Trigonal ScZrPSe from first principles

The starting structure is a calculated one from the Alexandria database (agm005198877).

How was it computed?
The geometry is from r2SCAN (our DFT code, 500 eV cutoff) under symmetry constraints. Single-point runs followed with the hybrid HSE06 (our DFT code). Values from PBEsol (our DFT code) and the machine-learned potential PET-OMat-S follow a separate relaxation.

Computing times, on virtual CPUs of a shared AMD EPYC server
Method | k-points | One run
r2SCAN (our DFT code) | 12×12×12 | 68 s on 1 CPU
r2SCAN (VASP) | 12×12×12 | not given
PBEsol (our DFT code) | 12×12×12 | 43 s on 1 CPU
v2-sregTM (VASP) | 12×12×12 | not given
r2SCAN+rVV10 (our DFT code) | 12×12×12 | 45 s on 1 CPU
HSE06 (our DFT code) | 11×11×11 | 2 min on 8 CPUs
HISS (our DFT code) | 11×11×11 | 2.1 min on 8 CPUs
PET-OMat-S | n/a | under 1 s on 1 CPU
One run is the wall time to compute the 4-atom cell from scratch, at fixed geometry with those k-points, plus any analysis of its bands, orbitals and charges, which differs between methods.

The formation energy's elemental references include orthorhombic P. The Fermi velocity is from interpolated bands, which at times puts it 10 to 20% too low. HSE06 tends to make a metal's bands too wide and its moments too large, so a GGA is often nearer to measurement. The density of states is a broadened average over interpolated bands, and can be 20% or more from the value at the Fermi level itself.

Where are the atoms?
Trigonal, R3m (No. 160, hexagonal axes), with a = 3.723 Å, c = 19.705 Å
P 3a (0, 0, 0.5941)
Sc 3a (0, 0, 0.9998)
Se 3a (0, 0, 0.7628)
Zr 3a (0, 0, 0.1891)

What does the calculation predict?
Property | r2SCAN | HSE06 | PBEsol | PET-OMat-S
Formation energy (eV/atom) | −1.660 | n/a | −1.557 | −1.475
Volume per atom (Å³) | 19.71 | n/a | 19.00 | 19.80
Bulk modulus (GPa) | n/a | n/a | 109 | 99
Density of states at E_F (states/eV per atom) | 0.29 | 0.22 | 0.29 | n/a
Shear modulus (GPa) | n/a | n/a | 60 | 54
Debye temperature from elasticity (K) | n/a | n/a | 416 | 398
Highest phonon at Γ (cm⁻¹) | n/a | n/a | 386 | 375
Mean Fermi velocity (10⁵ m/s) | 3.3 | 3.7 | 3.3 | n/a

It has no band gap in r2SCAN, and the states at the Fermi level are mainly Zr d and Sc d. It has none in HSE06 or HISS either.

What is known of its stability?
At 0 K, PBEsol finds no imaginary vibration at the zone centre.